Crystal record: In2Au2Sn (P3m1)

The starting structure is that of Au3In2 (P-3m1), with 1/3 of the Au replaced by Sn in one ordered arrangement.

How was it computed?
We optimised the atoms and lattice with plane-wave r2SCAN in VASP, keeping the symmetry. We then ran the hybrid HSE06 (VASP) and RPA@r2SCAN (VASP) on the result. For comparison we relaxed it with PBEsol (VASP).

Computing times, on virtual CPUs of a shared AMD EPYC server
Method | k-points | One run
r2SCAN (VASP) | 10×10×5 | not given
r2SCAN (GPAW) | 10×10×5 | 2.2 min on 8 CPUs
PBEsol (VASP) | 10×10×5 | not given
SCAN (VASP) | 10×10×5 | not given
MS0 (VASP) | 10×10×5 | not given
HSE06 (VASP) | 10×10×6 | not given
RPA@r2SCAN (VASP) | n/a | not given
One run is the wall time to compute the 5-atom cell from scratch, at fixed geometry with those k-points, plus any analysis of its bands, orbitals and charges, which differs between methods. HSE06 (VASP) takes its exact exchange from every second k-point along each axis. The RPA's time for a cell covers about twenty starts of its program, on the primitive cell and several k-meshes, which count as one run.

A machine-learned potential finds that this structure, once disturbed, distorts and gains at least 15 meV per atom. The RPA's numerical error is about 5 meV per atom in a crystal with a clear gap and 15 in one without, or at times three times that, so it doesn't resolve smaller differences. HSE06 tends to make a metal's bands too wide and its moments too large, so a GGA is often nearer to measurement. The density of states is a broadened average over interpolated bands, and can be 20% or more from the value at the Fermi level itself.

Where are the atoms?
The crystal is trigonal (P3m1). Its primitive cell in POSCAR format:
In2Au2Sn
1.0
4.424 0 0
-2.212 3.8313 0
0 0 7.2071
In Sn Au
2 1 2
Direct
0 0 0.3385
0.6667 0.3333 0.6016
0 0 0.8503
0.6667 0.3333 0.1937
0.3333 0.6667 0.0161

What does the calculation predict?
Property | Method and value
Formation energy (eV/atom) | r2SCAN gives −0.061, PBEsol gives −0.060, RPA@r2SCAN gives −0.015
Volume per atom (Å³) | r2SCAN gives 24.43, PBEsol gives 23.77
Density of states at E_F (states/eV per atom) | r2SCAN gives 0.43, HSE06 gives 0.34, PBEsol gives 0.44

It has no band gap in r2SCAN. It has none in HSE06 either. With 13×13×7 k-points in place of 10×10×5, r2SCAN gives a density of states at E_F of 0.39 states/eV per atom.

What is known of its stability?
At 0 K, the machine-learned potential PET-MAD-S 1.6 finds almost no stiffness against one strain.